Relaxed structures: HfSi

The outermost plane of Hf on both faces of a (100) film of HfSi was replaced by Ti, Zr or Pd. The film has 16 atoms in its cell. They relaxed, at the in-plane lattice that an earlier step gave it.

A (100) film of HfSi, about 14 Å thick, relaxed in PBE:
16
Lattice="3.7937 0 0 0 5.2475 0 0 0 25.7752" pbc="T T F"
Hf 0.948 2.018 6.816
Si 0.948 4.589 7.222
Si 2.845 0.668 7.995
Hf 2.845 3.254 8.924
Hf 0.948 0.654 9.942
Si 0.948 3.343 10.86
Si 2.845 1.886 11.456
Hf 2.845 4.577 12.37
Hf 0.948 1.954 13.405
Si 0.948 4.51 14.319
Si 2.845 0.72 14.915
Hf 2.845 3.277 15.833
Hf 0.948 0.63 16.851
Si 0.948 3.292 17.78
Si 2.845 1.966 18.554
Hf 2.845 4.642 18.96

A (100) film of HfSi, about 14 Å thick, relaxed in r2SCAN:
16
Lattice="3.7937 0 0 0 5.2475 0 0 0 25.7752" pbc="T T F"
Hf 0.948 2.017 6.887
Si 0.948 4.587 7.282
Si 2.845 0.665 8.034
Hf 2.845 3.253 8.961
Hf 0.948 0.657 9.971
Si 0.948 3.337 10.881
Si 2.845 1.895 11.469
Hf 2.845 4.58 12.369
Hf 0.948 1.956 13.406
Si 0.948 4.519 14.306
Si 2.845 0.713 14.894
Hf 2.845 3.28 15.804
Hf 0.948 0.629 16.814
Si 0.948 3.288 17.741
Si 2.845 1.963 18.493
Hf 2.845 4.64 18.888

A (100) film of HfSi, about 14 Å thick, with Ti for the outermost Hf, relaxed in PBE:
16
Lattice="3.7937 0 0 0 5.2475 0 0 0 25.1435" pbc="T T F"
Ti 0.948 2.008 6.679
Si 0.948 4.574 6.921
Si 2.845 0.686 7.647
Hf 2.845 3.26 8.617
Hf 0.948 0.657 9.622
Si 0.948 3.342 10.548
Si 2.845 1.884 11.139
Hf 2.845 4.579 12.056
Hf 0.948 1.955 13.087
Si 0.948 4.508 14.004
Si 2.845 0.718 14.595
Hf 2.845 3.28 15.521
Hf 0.948 0.636 16.527
Si 0.948 3.31 17.496
Si 2.845 1.951 18.223
Ti 2.845 4.632 18.464

A (100) film of HfSi, about 14 Å thick, with Zr for the outermost Hf, relaxed in PBE:
16
Lattice="3.7937 0 0 0 5.2475 0 0 0 25.1435" pbc="T T F"
Zr 0.948 2.004 6.415
Si 0.948 4.576 6.943
Si 2.845 0.683 7.669
Hf 2.845 3.254 8.613
Hf 0.948 0.658 9.625
Si 0.948 3.348 10.544
Si 2.845 1.887 11.14
Hf 2.845 4.579 12.056
Hf 0.948 1.955 13.088
Si 0.948 4.511 14.004
Si 2.845 0.725 14.599
Hf 2.845 3.282 15.519
Hf 0.948 0.631 16.53
Si 0.948 3.307 17.475
Si 2.845 1.952 18.201
Zr 2.845 4.627 18.728

A (100) film of HfSi, about 14 Å thick, with Pd for the outermost Hf, relaxed in PBE:
16
Lattice="3.7937 0 0 0 5.2475 0 0 0 25.1435" pbc="T T F"
Pd 0.948 2.009 6.875
Si 0.948 4.507 6.936
Si 2.845 0.663 7.547
Hf 2.845 3.315 8.635
Hf 0.948 0.649 9.628
Si 0.948 3.362 10.566
Si 2.845 1.89 11.133
Hf 2.845 4.595 12.052
Hf 0.948 1.971 13.092
Si 0.948 4.513 14.011
Si 2.845 0.738 14.578
Hf 2.845 3.273 15.515
Hf 0.948 0.691 16.509
Si 0.948 3.287 17.597
Si 2.845 1.883 18.208
Pd 2.845 4.633 18.269

A (100) film of HfSi, about 14 Å thick, with Pd for the outermost Hf, relaxed in r2SCAN:
16
Lattice="3.7937 0 0 0 5.2475 0 0 0 25.1435" pbc="T T F"
Pd 0.948 2.009 6.951
Si 0.948 4.515 6.995
Si 2.845 0.662 7.579
Hf 2.845 3.317 8.666
Hf 0.948 0.646 9.659
Si 0.948 3.353 10.585
Si 2.845 1.894 11.144
Hf 2.845 4.594 12.051
Hf 0.948 1.971 13.093
Si 0.948 4.518 13.999
Si 2.845 0.73 14.559
Hf 2.845 3.27 15.485
Hf 0.948 0.693 16.478
Si 0.948 3.285 17.564
Si 2.845 1.891 18.148
Pd 2.845 4.632 18.193
